Relaxed structures: ScGeSbTe4

The amount of Sn in ScGeSbTe4 was varied, by putting it in place of one Ge atom (site 1 of 2) in cells of 56 and 28 atoms. In each cell the atoms and the lattice relaxed.

ScGeSbTe4 (Cm), relaxed in HSE06:
{"group": "Cm", "cell": {"a": 13.709, "b": 5.967, "c": 12.071, "beta": 117.83}, "sites": [["Ge", "2a", 0.0136, 0, 0.4954], ["Ge", "2a", 0.0292, 0, 0.9974], ["Sb", "2a", 0.0264, 0.5, 0.7544], ["Sb", "2a", 0.259, 0, 0.8631], ["Sc", "2a", 0.0004, 0.5, 0.2535], ["Sc", "2a", 0.2355, 0, 0.3672], ["Te", "2a", 0.2292, 0.5, 0.3706], ["Te", "2a", 0.2375, 0, 0.6172], ["Te", "2a", 0.2537, 0, 0.1385], ["Te", "2a", 0.2538, 0.5, 0.8948], ["Te", "2a", 0.4779, 0, 0.4879], ["Te", "2a", 0.4907, 0.5, 0.7501], ["Te", "2a", 0.4964, 0.5, 0.2535], ["Te", "2a", 0.4968, 0, 0.0065]]}

Sn substituting for Ge (site 1 of 2) in ScGeSbTe4 (Cm), 12.5% Sn, relaxed in HSE06:
56
Lattice="0 11.9597 0 5.6147 -5.9799 -10.6935 -13.7754 0 0.0086" pbc="T T T"
Te 5.452 -3.067 -10.665
Te 5.452 3.067 -10.665
Te -1.397 0 -10.634
Te -1.386 5.98 -10.638
Te 1.426 -2.972 -9.175
Te 1.426 2.972 -9.175
Te -5.441 5.98 -9.199
Te -5.358 0 -9.146
Te -2.738 -2.991 -7.961
Sc 4.19 -2.995 -7.987
Te -2.738 2.991 -7.961
Sc 4.19 2.995 -7.987
Sc -2.692 5.98 -7.987
Te 4.126 5.98 -8.008
Sc -2.683 0 -7.943
Te 4.145 0 -7.917
Te -7.103 -2.99 -6.751
Sc -6.948 0 -6.761
Te -7.103 2.99 -6.751
Sc -7.023 5.98 -6.792
Te -0.195 5.98 -6.791
Sc -0.106 -2.949 -6.747
Sc -0.106 2.949 -6.747
Te -0.259 0 -6.573
Te 2.552 -2.987 -5.484
Te 2.552 2.987 -5.484
Te -4.397 5.98 -5.504
Te -4.324 0 -5.442
Ge -3.816 3.062 -5.362
Ge -10.72 5.98 -5.366
Ge -3.816 8.898 -5.362
Ge -10.736 0 -5.299
Te -8.328 0 -4.076
Te -1.451 3.545 -4.092
Te -8.33 5.98 -4.089
Te -1.451 8.415 -4.092
Te 1.418 5.98 -2.785
Te 1.353 0 -2.684
Te -5.55 2.988 -2.66
Te -5.55 8.972 -2.66
Sb -5.128 0 -2.635
Sb -12 2.986 -2.633
Sb -5.164 5.98 -2.616
Sb -12 8.974 -2.633
Sb -9.446 0 -1.468
Sb -2.592 2.983 -1.542
Sb -9.479 5.98 -1.479
Sb -2.592 8.977 -1.542
Te -2.733 0 -1.248
Te -9.7 2.991 -1.101
Te -9.7 8.968 -1.101
Te -2.911 5.98 -1.013
Ge -13.318 0 -0.032
Ge -6.442 2.999 -0.019
Sn -13.454 5.98 -0.018
Ge -6.442 8.961 -0.019

Sn substituting for Ge (site 1 of 2) in ScGeSbTe4 (Cm), 12.5% Sn, relaxed in PBEsol:
56
Lattice="0 11.8573 0 5.4182 -5.9287 -10.5869 -13.3531 0 -0.0232" pbc="T T T"
Te 5.311 -3.046 -10.539
Te -1.339 0 -10.55
Te 5.311 3.046 -10.539
Te -1.329 5.929 -10.538
Te 1.417 -2.972 -9.163
Te 1.417 2.972 -9.163
Te -5.247 5.929 -9.182
Te -5.161 0 -9.11
Te -2.684 -2.968 -7.96
Te -2.684 2.968 -7.96
Te 4.003 5.929 -7.986
Sc -9.266 -2.968 -7.902
Sc -2.546 0 -7.866
Te 3.959 0 -7.89
Sc -9.266 2.968 -7.902
Sc -2.58 5.929 -7.887
Te -6.756 -2.963 -6.707
Sc -0.089 -2.965 -6.708
Sc -6.755 0 -6.716
Te -0.048 0 -6.667
Te -6.756 2.963 -6.707
Sc -0.089 2.965 -6.708
Sc -6.759 5.929 -6.739
Te -0.073 5.929 -6.693
Te 2.526 -2.96 -5.422
Te -4.149 0 -5.418
Te 2.526 2.96 -5.422
Ge -10.461 5.929 -5.361
Te -4.157 5.929 -5.433
Ge -3.774 -2.967 -5.331
Ge -10.473 0 -5.279
Ge -3.774 2.967 -5.331
Te -8.024 0 -4.07
Te -1.351 2.982 -4.062
Te -8.028 5.929 -4.093
Te -1.351 8.875 -4.062
Te 1.27 5.929 -2.847
Te 1.225 0 -2.724
Te -5.473 2.957 -2.73
Te -5.473 8.9 -2.73
Sb -5.054 0 -2.591
Sb -11.724 2.964 -2.61
Sb -5.112 5.929 -2.61
Sb -11.724 8.894 -2.61
Sb -9.261 0 -1.463
Sb -2.621 2.961 -1.465
Sb -9.266 5.929 -1.482
Sb -2.621 8.897 -1.465
Te -2.724 0 -1.015
Te -9.426 2.969 -0.976
Te -2.815 5.929 -0.963
Te -9.426 8.888 -0.976
Ge -13.032 0 -0.05
Ge -6.367 2.965 -0.037
Sn -13.106 5.929 -0.043
Ge -6.367 8.893 -0.037

Sn substituting for Ge (site 1 of 2) in ScGeSbTe4 (Cm), 12.5% Sn, relaxed in r2SCAN:
56
Lattice="0 12.013 0 5.6126 -6.0065 -10.7467 -13.8037 0 -0.0089" pbc="T T T"
Te 5.455 -3.08 -10.698
Te -1.414 0 -10.704
Te 5.455 3.08 -10.698
Te -1.413 6.006 -10.694
Te 1.425 -3.002 -9.264
Te 1.425 3.002 -9.264
Te -5.467 6.006 -9.278
Te -5.397 0 -9.211
Sc -9.612 -3.012 -8.018
Te -2.768 -3.007 -7.993
Sc -2.694 0 -8.001
Te 4.128 0 -7.959
Sc -9.612 3.012 -8.018
Te -2.768 3.007 -7.993
Sc -2.701 6.006 -8.012
Te 4.141 6.006 -8.014
Te -7.117 -3.004 -6.8
Sc -0.108 -2.997 -6.811
Sc -6.982 0 -6.811
Te -0.204 0 -6.768
Te -7.117 3.004 -6.8
Sc -0.108 2.997 -6.811
Sc -7.004 6.006 -6.835
Te -0.205 6.007 -6.804
Te 2.552 -3.002 -5.517
Te -4.342 0 -5.49
Te 2.552 3.002 -5.517
Te -4.361 6.006 -5.521
Ge -3.829 3.012 -5.389
Ge -10.733 6.007 -5.391
Ge -3.829 9.001 -5.389
Ge -10.75 0 -5.346
Te -8.348 0 -4.117
Te -1.451 3.074 -4.116
Te -8.34 6.006 -4.131
Te -1.451 8.939 -4.116
Te 1.379 6.007 -2.807
Te 1.341 0 -2.691
Sb -12.04 3.005 -2.658
Te -5.584 3.002 -2.674
Sb -12.04 9.008 -2.658
Te -5.584 9.011 -2.674
Sb -5.153 0 -2.632
Sb -5.178 6.006 -2.645
Sb -9.486 0 -1.493
Sb -2.628 2.993 -1.499
Sb -9.496 6.006 -1.514
Sb -2.628 9.02 -1.499
Te -2.811 0 -1.151
Te -9.731 3.007 -1.12
Te -2.853 6.006 -1.115
Te -9.731 9.006 -1.12
Ge -13.348 0 -0.055
Ge -6.463 3.006 -0.036
Sn -13.478 6.006 -0.036
Ge -6.463 9.007 -0.036

Sn substituting for Ge (site 1 of 2) in ScGeSbTe4 (Cm), 25% Sn, relaxed in HSE06 (doubtful):
28
Lattice="-6.8378 -2.925 -0.006 -1.3091 2.9914 -10.7251 6.9789 -9.093 -0.0256" pbc="T T T"
Te -1.332 -6.102 -10.704
Ge -7.724 -0.003 -10.717
Te -1.392 0.061 -10.675
Te 1.546 -3 -9.167
Te -5.433 0.104 -9.23
Te 4.244 -6.089 -8.049
Sc -2.598 -6.009 -8.018
Te -2.699 -2.994 -7.965
Sc -2.685 0.019 -8.002
Sc 0.023 -9.079 -6.814
Te -0.126 -6.015 -6.759
Sc -0.045 -3.063 -6.777
Te -0.212 -0.004 -6.738
Te 2.668 -9.002 -5.521
Te 2.6 -2.984 -5.495
Ge 3.102 -6.096 -5.432
Ge -3.824 -3.002 -5.363
Te -1.359 -8.669 -4.14
Te -1.437 -2.694 -4.1
Te 1.418 -6.031 -2.831
Sb 1.833 -9.186 -2.671
Sb 1.764 -3.178 -2.695
Te -5.528 -2.95 -2.678
Sb 4.366 -6.22 -1.548
Sb -2.545 -3.121 -1.502
Te 4.178 -9.063 -1.19
Te -2.75 -5.98 -1.164
Sn 0.396 -6.067 -0.015

Sn substituting for Ge (site 1 of 2) in ScGeSbTe4 (Cm), 25% Sn, relaxed in PBEsol:
28
Lattice="-6.6687 -2.9595 -0.012 -1.2627 2.972 -10.6398 6.6875 -8.9213 0.0117" pbc="T T T"
Te -1.314 -6.008 -10.578
Ge -7.64 0.011 -10.639
Te -1.329 0.09 -10.572
Te 1.511 -2.995 -9.154
Te -5.254 0.003 -9.228
Te 4.029 -5.943 -8.012
Sc -2.551 -5.926 -7.901
Te -2.7 -2.954 -7.929
Sc -2.589 0.02 -7.912
Sc -0.052 -8.889 -6.747
Te -0.04 -5.927 -6.713
Sc -0.057 -2.949 -6.734
Te -0.073 0.009 -6.719
Te 2.553 -8.902 -5.442
Ge 2.902 -5.972 -5.367
Te 2.547 -2.955 -5.425
Ge -3.829 -2.987 -5.309
Te -1.331 -8.937 -4.096
Te -1.37 -2.993 -4.083
Te 1.261 -5.954 -2.844
Te -5.471 -2.966 -2.724
Sb 1.627 -8.924 -2.583
Sb 1.566 -2.983 -2.613
Sb 4.092 -5.954 -1.475
Sb -2.598 -2.969 -1.462
Te 3.97 -8.903 -1.021
Te -2.798 -5.932 -0.989
Sn 0.232 -5.94 -0.005

Sn substituting for Ge (site 1 of 2) in ScGeSbTe4 (Cm), 25% Sn, relaxed in r2SCAN:
28
Lattice="-6.8657 -2.9457 -0.0125 -1.3233 3.0093 -10.7869 6.9857 -9.1068 -0.006" pbc="T T T"
Te -1.362 -6.104 -10.746
Te -1.408 0.073 -10.724
Te -5.469 0.091 -9.308
Te 1.521 -3.002 -9.231
Te 4.222 -6.082 -8.061
Sc -2.64 -6.012 -8.049
Te -2.731 -2.99 -8.002
Sc -2.702 0.035 -8.035
Sc -0.002 -9.072 -6.855
Te -0.147 -6.015 -6.808
Sc -0.056 -3.046 -6.822
Te -0.213 0.016 -6.793
Te 2.653 -9.019 -5.545
Te 2.598 -2.983 -5.519
Ge 3.111 -6.13 -5.441
Ge -3.825 -3.039 -5.388
Te -1.376 -8.79 -4.163
Te -1.438 -2.784 -4.128
Te 1.403 -6.048 -2.825
Sb 1.814 -9.173 -2.66
Sb 1.756 -3.151 -2.684
Te -5.555 -2.972 -2.691
Sb 4.358 -6.193 -1.537
Sb -2.567 -3.098 -1.501
Te 4.167 -9.077 -1.179
Te -2.773 -6.001 -1.161
Sn 0.372 -6.075 -0.013
Ge -6.433 -3.008 -0.012
